Computed properties of HfTi2Pt4As4 (I-42m)

HfTi2Pt4As4 was built from HfTi2Pt4Sb4 (I-42m) by replacing Sb by As.

Our DFT code relaxed the cell in r2SCAN, with our DFT code's soft PAW datasets, plane waves to 500 eV, Gaussian smearing of 0.02 eV. That geometry also served for the hybrid HSE06 (VASP).

Computing times, on virtual CPUs of a shared AMD EPYC server
Method | k-points | One run
r2SCAN (our DFT code) | 6×6×6 | 2 min on 1 CPU
HSE06 (VASP) | 3×3×3 | not given
PBE0-1/3+SOC (our DFT code) | 3×3×3 | 2.4 min on 16 CPUs
One run is the wall time to compute the 11-atom cell from scratch, at fixed geometry with those k-points, plus any analysis of its bands, orbitals and charges, which differs between methods. Semilocal runs correct the energies, forces and stresses of PBE0-1/3+SOC (our DFT code) for a coarse k-mesh, and a single run's time leaves them out.

Spin-orbit coupling is left out of the properties listed below, though the crystal holds Pt. For the thermal conductivity, force constants were fitted to randomly displaced supercells, with k-meshes of their own, for the phonons' Boltzmann equation with three-phonon, four-phonon and isotope scattering. The crystal is perfect, ordered and at its 0 K volume, and conduction and scattering by electrons are left out. With r2SCAN or PBEsol, half of about 90 measured crystals came within a fifth and nine in ten within a factor of 2, not counting the softest and most anharmonic, for which no value is given. A random alloy can conduct several times less than an ordered one, and tens of times less if its masses differ widely. A learned potential lacks long-range dipole forces, and is typically 10 to 25% from DFT.

data_HfTi2Pt4As4
_symmetry_space_group_name_H-M 'I-42m'
_symmetry_Int_Tables_number 121
_cell_length_a 6.042
_cell_length_b 6.042
_cell_length_c 11.748
_cell_angle_alpha 90
_cell_angle_beta 90
_cell_angle_gamma 90
loop_
_atom_site_label
_atom_site_fract_x
_atom_site_fract_y
_atom_site_fract_z
Ti1 0 0.5 0.25
As1 0 0.5 0
As2 0 0 0.26
Hf1 0 0 0
Pt1 0.2565 0.2565 0.3662

Property | Method and value
Band gap (eV) | r2SCAN gives 0.90, HSE06 gives 1.33
Formation energy (eV/atom) | r2SCAN gives −0.852
Volume per atom (Å³) | r2SCAN gives 19.49
Mean lattice thermal conductivity at 300 K (W/(m K)) | r2SCAN gives 8.44

In r2SCAN the gap is direct; the conduction edge is mainly As s and Pt s. PBE0-1/3 typically makes a semiconductor's gap 1.1 eV too wide. The hybrid PBE0-1/3+SOC in our DFT code disagrees on the band gap, giving 2.36 eV. The machine-learned potential PET-MAD-S 1.6 disagrees on the mean lattice thermal conductivity at 300 K, giving 6.09 W/(m K).

At 0 K, r2SCAN finds no imaginary vibration at the zone centre.